Relaxed structures: SnS

The crystal structure of SnS was changed from Cmcm to zinc blende, rocksalt or NiAs type. The composition was held, and the atoms and the lattice relaxed within each structure's symmetry.

SnS (Cmcm), unstable to distortion according to a learned potential, relaxed in PBEsol (Quantum ESPRESSO):
{"group": "Cmcm", "cell": {"a": 4.039, "b": 11.303, "c": 4.036}, "sites": [["S", "4c", 0, 0.3525, 0.75], ["Sn", "4c", 0, 0.1235, 0.75]]}

SnS (P63/mmc), unstable to distortion according to a learned potential, relaxed in PBEsol (Quantum ESPRESSO):
{"group": "P6_3/mmc", "cell": {"a": 3.867, "c": 7.308}, "sites": [["S", "2c", "1/3", "2/3", 0.25], ["Sn", "2a", 0, 0, 0]]}
